Monoclinic HfTi4C2N3 from first principles

The starting structure is that of TiN (Fm-3m), with 1/5 of the Ti replaced by Hf and 2/5 of the N replaced by C in one ordered arrangement.

How was it computed?
The geometry is from r2SCAN (our DFT code, 500 eV cutoff) under symmetry constraints. Values from PBEsol (our DFT code) and the machine-learned potential PET-OMAD-S follow a separate relaxation.

Computing times, on virtual CPUs of a shared AMD EPYC server
Method | k-points | One run
r2SCAN (our DFT code) | 8×8×6 | 87 s on 1 CPU
r2SCAN (VASP) | 8×8×6 | not given
PBEsol (our DFT code) | 8×8×6 | 81 s on 1 CPU
TM (VASP) | 8×8×6 | not given
r2SCAN+SOC (our DFT code) | 8×8×6 | 1.8 min on 4 CPUs
HSE06 (our DFT code) | 8×8×6 | 64 s on 6 CPUs
PET-OMAD-S | n/a | under 1 s on 1 CPU
One run is the wall time to compute the 10-atom cell from scratch, at fixed geometry with those k-points, plus any analysis of its bands, orbitals and charges, which differs between methods.

The formation energy's elemental references include diamond-cubic C. The density of states is a broadened average over interpolated bands, and can be 20% or more from the value at the Fermi level itself.

Where are the atoms?
The crystal is monoclinic (C2/m). Its primitive cell in extended XYZ format, in Å:
10
Lattice="0.0118 -2.1665 -4.8544 0.0118 2.1665 -4.8544 4.8544 0 4.8425" pbc="T T T"
C 4.424 0 -3.437
C 0.454 0 -1.429
N 1.46 0 -4.394
N 2.427 0 2.421
N 3.418 0 -0.473
Ti 3.468 0 -5.306
Ti 4.382 0 1.453
Ti 0.496 0 -6.319
Ti 1.41 0 0.44
Hf 2.439 0 -2.433

What does the calculation predict?
Property | Method and value
Formation energy (eV/atom) | r2SCAN gives −1.613, PBEsol gives −1.542, PET-OMAD-S gives −1.590
Volume per atom (Å³) | r2SCAN gives 10.24, PBEsol gives 10.02, PET-OMAD-S gives 10.02
Bulk modulus (GPa) | PBEsol gives 278, PET-OMAD-S gives 250
Density of states at E_F (states/eV per atom) | r2SCAN gives 0.32, PBEsol gives 0.32
Shear modulus (GPa) | PBEsol gives 199, PET-OMAD-S gives 176
Debye temperature from elasticity (K) | PBEsol gives 801, PET-OMAD-S gives 754

It has no band gap in r2SCAN, and the states at the Fermi level are mainly Ti d. It has none in HSE06 either.

What is known of its stability?
At 0 K, PBEsol finds no imaginary vibration at the zone centre.